Relaxed structures: RuAl

In RuAl, one Al atom in 16 was replaced by Si, Cd or In. All runs used one cell of 32 atoms, in which the atoms and the lattice relaxed.

Si substituting for Al in RuAl (Pm-3m), 1 in 16, relaxed in PBEsol (Quantum ESPRESSO):
{"group": "Fm-3m", "cell": {"a": 11.88}, "sites": [["Al", "4b", 0, 0, 0.5], ["Al", "8c", 0.25, 0.25, 0.25], ["Al", "24d", 0, 0.25, 0.25], ["Al", "24e", 0, 0, 0.253], ["Ru", "32f", 0.1224, 0.1224, 0.1224], ["Ru", "32f", 0.1257, 0.1257, 0.3743], ["Si", "4a", 0, 0, 0]]}

Cd substituting for Al in RuAl (Pm-3m), 1 in 16, relaxed in PBEsol (Quantum ESPRESSO):
{"group": "Fm-3m", "cell": {"a": 11.958}, "sites": [["Al", "4b", 0, 0, 0.5], ["Al", "8c", 0.25, 0.25, 0.25], ["Al", "24d", 0, 0.25, 0.25], ["Al", "24e", 0, 0, 0.2511], ["Cd", "4a", 0, 0, 0], ["Ru", "32f", 0.125, 0.125, 0.375], ["Ru", "32f", 0.1275, 0.1275, 0.1275]]}

In substituting for Al in RuAl (Pm-3m), 1 in 16, relaxed in PBEsol (Quantum ESPRESSO):
{"group": "Fm-3m", "cell": {"a": 11.963}, "sites": [["Al", "4b", 0, 0, 0.5], ["Al", "8c", 0.25, 0.25, 0.25], ["Al", "24d", 0, 0.25, 0.25], ["Al", "24e", 0, 0, 0.2518], ["In", "4a", 0, 0, 0], ["Ru", "32f", 0.125, 0.125, 0.375], ["Ru", "32f", 0.1274, 0.1274, 0.1274]]}
